Relaxed structures: TiGe2

Biaxial strain was applied to TiGe2 in the (100) plane. Positive strain is tensile. The atoms and the rest of the lattice relaxed, so that the only stress is the imposed one.

TiGe2 (Fddd), relaxed in r2SCAN+D3(BJ)-ATM (our DFT code):
{"group": "Fddd", "origin": 2, "cell": {"a": 5.021, "b": 8.577, "c": 8.707}, "sites": [["Ge", "16f", 0.125, 0.2937, 0.125], ["Ti", "8b", 0.125, 0.125, 0.625]]}

TiGe2 (Fddd), relaxed in MS-PBEl (VASP):
{"group": "Fddd", "origin": 2, "cell": {"a": 5.042, "b": 8.574, "c": 8.78}, "sites": [["Ge", "16f", 0.125, 0.294, 0.125], ["Ti", "8b", 0.125, 0.125, 0.625]]}

TiGe2 (Fddd), -2% biaxial strain in the (100) plane, relaxed in r2SCAN (our DFT code):
{"group": "Fddd", "origin": 2, "cell": {"a": 5.09, "b": 8.453, "c": 8.557}, "sites": [["Ge", "16f", 0.125, 0.2945, 0.125], ["Ti", "8b", 0.125, 0.125, 0.625]]}

TiGe2 (Fddd), -2% biaxial strain in the (100) plane, relaxed in PBEsol (our DFT code):
{"group": "Fddd", "origin": 2, "cell": {"a": 5.048, "b": 8.355, "c": 8.546}, "sites": [["Ge", "16f", 0.125, 0.2948, 0.125], ["Ti", "8b", 0.125, 0.125, 0.625]]}

TiGe2 (Fddd), -2% biaxial strain in the (100) plane, relaxed in LDA (VASP):
{"group": "Fddd", "origin": 2, "cell": {"a": 5.031, "b": 8.315, "c": 8.494}, "sites": [["Ge", "16f", 0.125, 0.2959, 0.125], ["Ti", "8b", 0.125, 0.125, 0.625]]}

TiGe2 (Fddd), -2% biaxial strain in the (100) plane, relaxed in r2SCAN+D3(BJ)-ATM (our DFT code):
{"group": "Fddd", "origin": 2, "cell": {"a": 5.065, "b": 8.407, "c": 8.533}, "sites": [["Ge", "16f", 0.125, 0.2943, 0.125], ["Ti", "8b", 0.125, 0.125, 0.625]]}

TiGe2 (Fddd), -2% biaxial strain in the (100) plane, relaxed in MS-PBEl (VASP):
{"group": "Fddd", "origin": 2, "cell": {"a": 5.089, "b": 8.403, "c": 8.604}, "sites": [["Ge", "16f", 0.125, 0.2946, 0.125], ["Ti", "8b", 0.125, 0.125, 0.625]]}

TiGe2 (Fddd), -2% biaxial strain in the (100) plane, relaxed in HSE06 (our DFT code):
{"group": "Fddd", "origin": 2, "cell": {"a": 5.087, "b": 8.426, "c": 8.504}, "sites": [["Ge", "16f", 0.125, 0.2955, 0.125], ["Ti", "8b", 0.125, 0.125, 0.625]]}

TiGe2 (Fddd), -1% biaxial strain in the (100) plane, relaxed in r2SCAN (our DFT code):
{"group": "Fddd", "origin": 2, "cell": {"a": 5.067, "b": 8.539, "c": 8.645}, "sites": [["Ge", "16f", 0.125, 0.2942, 0.125], ["Ti", "8b", 0.125, 0.125, 0.625]]}

TiGe2 (Fddd), -1% biaxial strain in the (100) plane, relaxed in PBEsol (our DFT code):
{"group": "Fddd", "origin": 2, "cell": {"a": 5.025, "b": 8.441, "c": 8.633}, "sites": [["Ge", "16f", 0.125, 0.2945, 0.125], ["Ti", "8b", 0.125, 0.125, 0.625]]}

TiGe2 (Fddd), -1% biaxial strain in the (100) plane, relaxed in LDA (VASP):
{"group": "Fddd", "origin": 2, "cell": {"a": 5.006, "b": 8.4, "c": 8.581}, "sites": [["Ge", "16f", 0.125, 0.2956, 0.125], ["Ti", "8b", 0.125, 0.125, 0.625]]}

TiGe2 (Fddd), -1% biaxial strain in the (100) plane, relaxed in r2SCAN+D3(BJ)-ATM (our DFT code):
{"group": "Fddd", "origin": 2, "cell": {"a": 5.043, "b": 8.492, "c": 8.62}, "sites": [["Ge", "16f", 0.125, 0.2941, 0.125], ["Ti", "8b", 0.125, 0.125, 0.625]]}

TiGe2 (Fddd), -1% biaxial strain in the (100) plane, relaxed in MS-PBEl (VASP):
{"group": "Fddd", "origin": 2, "cell": {"a": 5.065, "b": 8.489, "c": 8.692}, "sites": [["Ge", "16f", 0.125, 0.2941, 0.125], ["Ti", "8b", 0.125, 0.125, 0.625]]}

TiGe2 (Fddd), -1% biaxial strain in the (100) plane, relaxed in HSE06 (our DFT code):
{"group": "Fddd", "origin": 2, "cell": {"a": 5.066, "b": 8.512, "c": 8.591}, "sites": [["Ge", "16f", 0.125, 0.2952, 0.125], ["Ti", "8b", 0.125, 0.125, 0.625]]}

TiGe2 (Fddd), +1% biaxial strain in the (100) plane, relaxed in r2SCAN (our DFT code):
{"group": "Fddd", "origin": 2, "cell": {"a": 5.022, "b": 8.711, "c": 8.819}, "sites": [["Ge", "16f", 0.125, 0.2933, 0.125], ["Ti", "8b", 0.125, 0.125, 0.625]]}

TiGe2 (Fddd), +1% biaxial strain in the (100) plane, relaxed in PBEsol (our DFT code):
{"group": "Fddd", "origin": 2, "cell": {"a": 4.978, "b": 8.611, "c": 8.808}, "sites": [["Ge", "16f", 0.125, 0.2936, 0.125], ["Ti", "8b", 0.125, 0.125, 0.625]]}

TiGe2 (Fddd), +1% biaxial strain in the (100) plane, relaxed in LDA (VASP):
{"group": "Fddd", "origin": 2, "cell": {"a": 4.956, "b": 8.569, "c": 8.754}, "sites": [["Ge", "16f", 0.125, 0.2947, 0.125], ["Ti", "8b", 0.125, 0.125, 0.625]]}

TiGe2 (Fddd), +1% biaxial strain in the (100) plane, relaxed in r2SCAN+D3(BJ)-ATM (our DFT code):
{"group": "Fddd", "origin": 2, "cell": {"a": 4.998, "b": 8.664, "c": 8.794}, "sites": [["Ge", "16f", 0.125, 0.2931, 0.125], ["Ti", "8b", 0.125, 0.125, 0.625]]}

TiGe2 (Fddd), +1% biaxial strain in the (100) plane, relaxed in MS-PBEl (VASP):
{"group": "Fddd", "origin": 2, "cell": {"a": 5.02, "b": 8.66, "c": 8.868}, "sites": [["Ge", "16f", 0.125, 0.2936, 0.125], ["Ti", "8b", 0.125, 0.125, 0.625]]}

TiGe2 (Fddd), +1% biaxial strain in the (100) plane, relaxed in HSE06 (our DFT code):
{"group": "Fddd", "origin": 2, "cell": {"a": 5.017, "b": 8.684, "c": 8.765}, "sites": [["Ge", "16f", 0.125, 0.2942, 0.125], ["Ti", "8b", 0.125, 0.125, 0.625]]}

TiGe2 (Fddd), +2% biaxial strain in the (100) plane, relaxed in r2SCAN (our DFT code):
{"group": "Fddd", "origin": 2, "cell": {"a": 4.997, "b": 8.798, "c": 8.906}, "sites": [["Ge", "16f", 0.125, 0.2925, 0.125], ["Ti", "8b", 0.125, 0.125, 0.625]]}

TiGe2 (Fddd), +2% biaxial strain in the (100) plane, relaxed in PBEsol (our DFT code):
{"group": "Fddd", "origin": 2, "cell": {"a": 4.953, "b": 8.696, "c": 8.895}, "sites": [["Ge", "16f", 0.125, 0.2929, 0.125], ["Ti", "8b", 0.125, 0.125, 0.625]]}

TiGe2 (Fddd), +2% biaxial strain in the (100) plane, relaxed in LDA (VASP):
{"group": "Fddd", "origin": 2, "cell": {"a": 4.93, "b": 8.654, "c": 8.841}, "sites": [["Ge", "16f", 0.125, 0.294, 0.125], ["Ti", "8b", 0.125, 0.125, 0.625]]}

TiGe2 (Fddd), +2% biaxial strain in the (100) plane, relaxed in r2SCAN+D3(BJ)-ATM (our DFT code):
{"group": "Fddd", "origin": 2, "cell": {"a": 4.973, "b": 8.75, "c": 8.881}, "sites": [["Ge", "16f", 0.125, 0.2924, 0.125], ["Ti", "8b", 0.125, 0.125, 0.625]]}

TiGe2 (Fddd), +2% biaxial strain in the (100) plane, relaxed in MS-PBEl (VASP):
{"group": "Fddd", "origin": 2, "cell": {"a": 4.997, "b": 8.746, "c": 8.955}, "sites": [["Ge", "16f", 0.125, 0.2927, 0.125], ["Ti", "8b", 0.125, 0.125, 0.625]]}

TiGe2 (Fddd), +2% biaxial strain in the (100) plane, relaxed in HSE06 (our DFT code):
{"group": "Fddd", "origin": 2, "cell": {"a": 4.989, "b": 8.77, "c": 8.851}, "sites": [["Ge", "16f", 0.125, 0.2934, 0.125], ["Ti", "8b", 0.125, 0.125, 0.625]]}

TiGe2 (Fddd), +2% biaxial strain in the (100) plane, other dimensions held, relaxed in r2SCAN (our DFT code):
{"group": "Fddd", "origin": 2, "cell": {"a": 5.045, "b": 8.798, "c": 8.906}, "sites": [["Ge", "16f", 0.125, 0.2932, 0.125], ["Ti", "8b", 0.125, 0.125, 0.625]]}

TiGe2 (Fddd), +2% biaxial strain in the (100) plane, other dimensions held, relaxed in PBEsol (our DFT code):
{"group": "Fddd", "origin": 2, "cell": {"a": 5.001, "b": 8.696, "c": 8.895}, "sites": [["Ge", "16f", 0.125, 0.2935, 0.125], ["Ti", "8b", 0.125, 0.125, 0.625]]}

TiGe2 (Fddd), +2% biaxial strain in the (100) plane, other dimensions held, relaxed in LDA (VASP):
{"group": "Fddd", "origin": 2, "cell": {"a": 4.982, "b": 8.654, "c": 8.841}, "sites": [["Ge", "16f", 0.125, 0.2947, 0.125], ["Ti", "8b", 0.125, 0.125, 0.625]]}

TiGe2 (Fddd), +2% biaxial strain in the (100) plane, other dimensions held, relaxed in r2SCAN+D3(BJ)-ATM (our DFT code):
{"group": "Fddd", "origin": 2, "cell": {"a": 5.02, "b": 8.75, "c": 8.881}, "sites": [["Ge", "16f", 0.125, 0.2931, 0.125], ["Ti", "8b", 0.125, 0.125, 0.625]]}

TiGe2 (Fddd), +2% biaxial strain in the (100) plane, other dimensions held, relaxed in MS-PBEl (VASP):
{"group": "Fddd", "origin": 2, "cell": {"a": 5.042, "b": 8.746, "c": 8.955}, "sites": [["Ge", "16f", 0.125, 0.2928, 0.125], ["Ti", "8b", 0.125, 0.125, 0.625]]}

TiGe2 (Fddd), +2% biaxial strain in the (100) plane, other dimensions held, relaxed in HSE06 (our DFT code):
{"group": "Fddd", "origin": 2, "cell": {"a": 5.042, "b": 8.77, "c": 8.851}, "sites": [["Ge", "16f", 0.125, 0.2942, 0.125], ["Ti", "8b", 0.125, 0.125, 0.625]]}
